Relaxed structures: Cu2NiAsS4

Films of Cu2NiAsS4 with (100) faces were cut to different thicknesses. Each has the bulk's composition, and bare surfaces. Indices refer to the conventional cell of the ordered crystal (I-42m). The in-plane lattice was held at the bulk's, and all atoms relaxed.

The (100) surface of Cu2NiAsS4 (I-42m), 5.2 Å film, relaxed in r2SCAN:
16
Lattice="5.2403 0 0 0 10.3658 0 0 0 18.0467" pbc="T T F"
S 4.327 4.636 6.547
S 0.913 5.73 6.547
As 2.62 0 7.34
Ni 2.62 5.183 7.856
Cu 4.665 3.059 8.061
Cu 0.575 7.306 8.061
S 3.844 1.175 8.813
S 1.396 9.191 8.813
S 1.224 4.008 9.234
S 4.016 6.358 9.234
Cu 2.045 2.123 9.985
Cu 3.195 8.242 9.985
Ni 0 0 10.191
As 0 5.183 10.707
S 1.707 0.547 11.5
S 3.533 9.819 11.5

The (100) surface of Cu2NiAsS4 (I-42m), 5.2 Å film, relaxed in PBEsol:
16
Lattice="5.2009 0 0 0 10.3094 0 0 0 18.0467" pbc="T T F"
S 4.283 4.614 6.555
S 0.918 5.696 6.555
As 2.6 0 7.371
Ni 2.6 5.155 7.856
Cu 4.568 3.084 8.107
Cu 0.633 7.226 8.107
S 3.809 1.185 8.851
S 1.392 9.124 8.851
S 1.209 3.97 9.195
S 3.992 6.34 9.195
Cu 1.968 2.071 9.94
Cu 3.233 8.238 9.94
Ni 0 0 10.19
As 0 5.155 10.675
S 1.683 0.541 11.492
S 3.518 9.768 11.492

The (100) surface of Cu2NiAsS4 (I-42m), 7.8 Å film, relaxed in r2SCAN:
24
Lattice="5.2403 0 0 0 10.3658 0 0 0 20.6479" pbc="T T F"
S 4.328 4.619 6.384
S 0.912 5.747 6.384
As 2.62 0 7.683
Ni 2.62 5.183 7.735
Cu 4.564 3.107 7.991
Cu 0.677 7.259 7.991
S 3.914 1.22 9.032
S 1.344 3.854 8.956
S 3.896 6.512 8.956
S 1.326 9.146 9.032
Ni 0 0 10.324
Cu 2.62 2.598 10.324
As 0 5.183 10.324
Cu 2.62 7.768 10.324
S 1.326 1.22 11.616
S 3.914 9.146 11.616
S 3.896 3.854 11.692
S 1.344 6.512 11.692
Cu 0.677 3.107 12.657
Cu 4.564 7.259 12.657
Ni 2.62 5.183 12.913
As 2.62 0 12.965
S 0.912 4.619 14.264
S 4.328 5.747 14.264

The (100) surface of Cu2NiAsS4 (I-42m), 7.8 Å film, relaxed in PBEsol:
24
Lattice="5.2009 0 0 0 10.3094 0 0 0 20.6479" pbc="T T F"
S 4.296 4.587 6.43
S 0.905 5.722 6.43
As 2.6 0 7.737
Ni 2.6 5.155 7.749
Cu 4.487 3.139 8.086
Cu 0.714 7.17 8.086
S 1.341 3.812 8.931
S 3.86 6.498 8.931
S 3.894 1.228 9.08
S 1.307 9.081 9.08
Ni 0 0 10.324
Cu 2.6 2.618 10.324
As 0 5.155 10.324
Cu 2.6 7.691 10.324
S 1.307 1.228 11.567
S 3.894 9.081 11.567
S 3.86 3.812 11.717
S 1.341 6.498 11.717
Cu 0.714 3.139 12.562
Cu 4.487 7.17 12.562
As 2.6 0 12.911
Ni 2.6 5.155 12.899
S 0.905 4.587 14.218
S 4.296 5.722 14.218

The (100) surface of Cu2NiAsS4 (I-42m), 10.4 Å film, relaxed in r2SCAN:
32
Lattice="5.2403 0 0 0 10.3658 0 0 0 23.2492" pbc="T T F"
S 4.309 4.64 6.386
S 0.931 5.726 6.386
As 2.62 0 7.645
Ni 2.62 5.183 7.76
Cu 4.548 3.127 7.984
Cu 0.693 7.238 7.984
S 3.922 1.233 8.982
S 1.312 3.937 9.034
S 3.929 6.429 9.034
S 1.318 9.132 8.982
Ni 0 0 10.293
Cu 2.64 2.638 10.299
Cu 2.6 7.728 10.299
As 0 5.183 10.471
S 1.253 1.321 11.475
S 3.987 9.045 11.475
S 3.873 3.862 11.774
S 1.367 6.504 11.774
As 2.62 0 12.779
Cu 0.02 2.545 12.95
Cu 5.22 7.82 12.95
Ni 2.62 5.183 12.957
S 3.932 1.246 14.215
S 1.308 9.12 14.215
S 1.302 3.949 14.267
S 3.938 6.416 14.267
Cu 1.927 2.056 15.266
Cu 3.313 8.31 15.266
Ni 0 0 15.489
As 0 5.183 15.604
S 1.689 0.543 16.863
S 3.551 9.823 16.863

The (100) surface of Cu2NiAsS4 (I-42m), 10.4 Å film, relaxed in PBEsol:
32
Lattice="5.2009 0 0 0 10.3094 0 0 0 23.2492" pbc="T T F"
S 4.282 4.604 6.448
S 0.919 5.705 6.448
As 2.6 0 7.68
Ni 2.6 5.155 7.785
Cu 4.488 3.152 8.091
Cu 0.713 7.157 8.091
S 3.902 1.228 9.02
S 1.318 3.883 9.023
S 3.883 6.427 9.023
S 1.299 9.081 9.02
Ni 0 0 10.307
Cu 2.637 2.633 10.309
Cu 2.564 7.676 10.309
As 0 5.155 10.463
S 1.234 1.327 11.457
S 3.967 8.983 11.457
S 3.835 3.828 11.792
S 1.366 6.481 11.792
As 2.6 0 12.786
Cu 0.036 2.522 12.94
Ni 2.6 5.155 12.942
Cu 5.165 7.788 12.94
S 3.918 1.272 14.227
S 1.301 3.926 14.229
S 3.9 6.383 14.229
S 1.283 9.037 14.227
Cu 1.887 2.002 15.158
Cu 3.314 8.307 15.158
Ni 0 0 15.464
As 0 5.155 15.57
S 1.682 0.551 16.801
S 3.519 9.759 16.801

The (100) surface of Cu2NiAsS4 (I-42m), 13.0 Å film, relaxed in r2SCAN:
40
Lattice="5.2403 0 0 0 10.3658 0 0 0 25.8505" pbc="T T F"
S 4.314 4.639 6.377
S 0.927 5.727 6.377
As 2.62 0 7.621
Ni 2.62 5.183 7.754
Cu 4.552 3.119 7.966
Cu 0.688 7.247 7.966
S 3.905 1.234 8.971
S 1.31 3.91 9.006
S 3.93 6.455 9.006
S 1.335 9.132 8.971
Ni 0 0 10.256
Cu 2.602 2.597 10.303
Cu 2.639 7.769 10.303
As 0 5.183 10.424
S 1.251 1.269 11.508
S 3.989 9.096 11.508
S 3.854 3.858 11.711
S 1.386 6.507 11.711
As 2.62 0 12.925
Cu 0 2.518 12.925
Ni 2.62 5.183 12.925
Cu 0 7.848 12.925
S 1.386 3.858 14.139
S 3.854 6.507 14.139
S 3.989 1.269 14.343
S 1.251 9.096 14.343
As 0 5.183 15.426
Cu 2.639 2.597 15.547
Cu 2.602 7.769 15.547
Ni 0 0 15.594
S 3.93 3.91 16.845
S 1.31 6.455 16.845
S 1.335 1.234 16.88
S 3.905 9.132 16.88
Cu 0.688 3.119 17.884
Cu 4.552 7.247 17.884
Ni 2.62 5.183 18.097
As 2.62 0 18.229
S 0.927 4.639 19.474
S 4.314 5.727 19.474

The (100) surface of Cu2NiAsS4 (I-42m), 13.0 Å film, relaxed in PBEsol:
40
Lattice="5.2009 0 0 0 10.3094 0 0 0 25.8505" pbc="T T F"
S 4.287 4.601 6.451
S 0.914 5.709 6.451
As 2.6 0 7.682
Ni 2.6 5.155 7.787
Cu 4.487 3.14 8.083
Cu 0.714 7.169 8.083
S 3.89 1.228 9.031
S 1.316 3.854 8.999
S 3.885 6.455 8.999
S 1.311 9.082 9.031
Ni 0 0 10.299
Cu 2.596 2.595 10.316
Cu 2.605 7.715 10.316
As 0 5.155 10.421
S 1.235 1.284 11.506
S 3.966 9.025 11.506
S 3.816 3.83 11.733
S 1.385 6.48 11.733
As 2.6 0 12.925
Cu 0 2.509 12.925
Ni 2.6 5.155 12.925
Cu 0 7.801 12.925
S 1.385 3.83 14.117
S 3.816 6.48 14.117
S 3.966 1.284 14.344
S 1.235 9.025 14.344
As 0 5.155 15.43
Cu 2.605 2.595 15.534
Cu 2.596 7.715 15.534
Ni 0 0 15.552
S 1.311 1.228 16.82
S 3.89 9.082 16.82
S 3.885 3.854 16.852
S 1.316 6.455 16.852
Cu 0.714 3.14 17.767
Cu 4.487 7.169 17.767
Ni 2.6 5.155 18.063
As 2.6 0 18.168
S 0.914 4.601 19.399
S 4.287 5.709 19.399
